NiAg3In2 (P2/m)

NiAg3In2 was modelled from AuAg3In2 (Pm; itself made from Ag by substitution) by replacing Au by Ni.

Structure relaxed by r2SCAN in a DFT program. Relaxed separately: the hybrid HSE06.

Computing times, on virtual CPUs of a shared AMD EPYC server
Method | k-points | One run
r2SCAN | 8×11×5 | 88 s on 1 CPU
r2SCAN+rVV10 | 8×11×5 | 47 s on 1 CPU
HSE06 | 7×9×4 | 90 s on 4 CPUs
PBEsol+DMFT (w2dynamics) | 10×8×6 | not given
One run is the wall time to compute the 6-atom cell from scratch, at fixed geometry with those k-points, plus any analysis of its bands, orbitals and charges, which differs between methods. DMFT's k-points and times are for primitive cells, which can have fewer atoms, and one run covers its bands and all the iterations of its loop.

The cell's proportions changed by 38% as it relaxed. The relaxed crystal lies within 0.1 Å of the higher symmetry Cmmm. In a test of crystals so near a higher symmetry, about one in twenty had stopped over 1 meV per atom short of its minimum. The properties listed below are for a state with no moment on Ni. The plasma energy is the unscreened one, from the bands' slopes on the Fermi surface, which was sampled on a fine grid of its own, and not on the k-mesh. It is not the plasmon's energy, which is shifted by transitions between bands. Among metals that have been measured, Drude fits to optical data mostly come within 10% of such values for simple and noble metals. They are up to about 40% lower for transition metals and their compounds, and lower still for strongly correlated ones. The mean over directions is a root mean square. The product ρλ of resistivity and mean free path follows from the Fermi surface alone, which was sampled on a fine grid of its own, and not on the k-mesh. It assumes one mean free path λ for all electrons, and gives neither ρ nor λ by itself. The smaller it is, the less resistivity a thin film's or wire's surfaces add. As a guide to real films it is rough: among metals that have been measured, fits to resistivity against thickness match it for some, and are larger for most, at times tenfold. The mean over directions is a harmonic one. HSE06 tends to make a metal's bands too wide and its moments too large, so a GGA is often nearer to measurement.

The crystal is monoclinic (P2/m). Its primitive cell in JSON:
{"lattice_angstrom": [[4.4315, 0.0, -0.2364], [0.0, 3.7325, 0.0], [-1.8191, 0.0, 6.4599]], "species": ["Ag", "Ag", "Ag", "In", "In", "Ni"], "fractional": [[0.3333, 0.0, 0.6667], [0.5019, 0.5, 0.0046], [0.1648, 0.5, 0.3288], [0.9804, 0.0, 0.9625], [0.6862, 0.0, 0.3709], [0.8333, 0.5, 0.6667]]}

Property | r2SCAN | HSE06
Formation energy (eV/atom) | 0.021 | −0.029
Volume per atom (Å³) | 17.54 | 17.80
Drude plasma energy (mean over directions), in eV | 6.60 | n/a
Resistivity times mean free path, ρλ (mean over directions), in 10⁻¹⁶ Ω m² | 10.8 | n/a

It has no band gap in r2SCAN. It has none in HSE06 either. Dynamical mean-field theory (PBEsol+DMFT in w2dynamics; U = 8.5 eV and J = 0.93 eV on Ni d) describes the paramagnet at 600 K. Such results depend on U and J. The paramagnet is a Fermi liquid. It has a mass enhancement of 1.2 and no large unscreened d moment.

At 0 K, PBEsol in a DFT program finds an imaginary vibration in a supercell of 144 atoms, which may only come from too few k-points, though HSE06 finds no imaginary vibration at the zone centre. In r2SCAN it is unstable against its elements.